Relaxed structures: La4AgZn2Al

In La4AgZn2Al, a fraction x of the Ag atoms was replaced by Au. Every composition used one cell of 24 atoms with 3 of these sites, and the atoms and the lattice relaxed.

La4AgZn2Al (C2/m), relaxed in r2SCAN:
{"group": "C2/m", "cell": {"a": 9.265, "b": 16.091, "c": 9.264, "beta": 109.14}, "sites": [["Ag", "2d", 0, 0.5, 0.5], ["Ag", "4g", 0, 0.3315, 0], ["Al", "2a", 0, 0, 0], ["Al", "4h", 0, 0.1652, 0.5], ["La", "4i", 0.1265, 0.5, 0.8762], ["La", "4i", 0.1294, 0, 0.376], ["La", "8j", 0.1241, 0.3323, 0.3751], ["La", "8j", 0.1252, 0.1656, 0.8751], ["Zn", "4i", 0.2369, 0, 0.7445], ["Zn", "8j", 0.2454, 0.1678, 0.2516]]}

La12Ag2AuZn6Al3 (C2/m), relaxed in PBEsol:
{"group": "C2/m", "cell": {"a": 9.098, "b": 15.828, "c": 9.094, "beta": 109.11}, "sites": [["Ag", "4g", 0, 0.3316, 0], ["Al", "2a", 0, 0, 0], ["Al", "4h", 0, 0.1656, 0.5], ["Au", "2d", 0, 0.5, 0.5], ["La", "4i", 0.1237, 0.5, 0.8715], ["La", "4i", 0.1334, 0, 0.3782], ["La", "8j", 0.1228, 0.3346, 0.3758], ["La", "8j", 0.1262, 0.1658, 0.8759], ["Zn", "4i", 0.232, 0, 0.7487], ["Zn", "8j", 0.2415, 0.1704, 0.2503]]}

La12AgAu2Zn6Al3 (C2), relaxed in PBEsol:
{"group": "C2", "cell": {"a": 9.088, "b": 15.821, "c": 9.081, "beta": 109.05}, "sites": [["Ag", "2a", 0, 0.9988, 0], ["Al", "2a", 0, 0.6659, 0], ["Al", "2b", 0, 0.5012, 0.5], ["Al", "2b", 0, 0.8327, 0.5], ["Au", "2a", 0, 0.3334, 0], ["Au", "2b", 0, 0.1674, 0.5], ["La", "4c", 0.1214, 0.3322, 0.3718], ["La", "4c", 0.1227, 0.0015, 0.3754], ["La", "4c", 0.123, 0.1686, 0.8729], ["La", "4c", 0.1253, 0.4986, 0.8771], ["La", "4c", 0.1296, 0.8323, 0.8781], ["La", "4c", 0.1334, 0.6669, 0.3781], ["Zn", "4c", 0.2291, 0.6638, 0.7473], ["Zn", "4c", 0.2377, 0.8373, 0.2548], ["Zn", "4c", 0.2454, 0.499, 0.2523]]}

La4AuZn2Al (C2/m), relaxed in PBEsol:
{"group": "C2/m", "cell": {"a": 9.079, "b": 15.813, "c": 9.069, "beta": 109.01}, "sites": [["Al", "2a", 0, 0, 0], ["Al", "4h", 0, 0.1661, 0.5], ["Au", "2d", 0, 0.5, 0.5], ["Au", "4g", 0, 0.3339, 0], ["La", "4i", 0.1227, 0.5, 0.8742], ["La", "4i", 0.1333, 0, 0.3779], ["La", "8j", 0.1211, 0.3349, 0.371], ["La", "8j", 0.1287, 0.1678, 0.8795], ["Zn", "4i", 0.2265, 0, 0.7458], ["Zn", "8j", 0.2418, 0.1682, 0.2576]]}
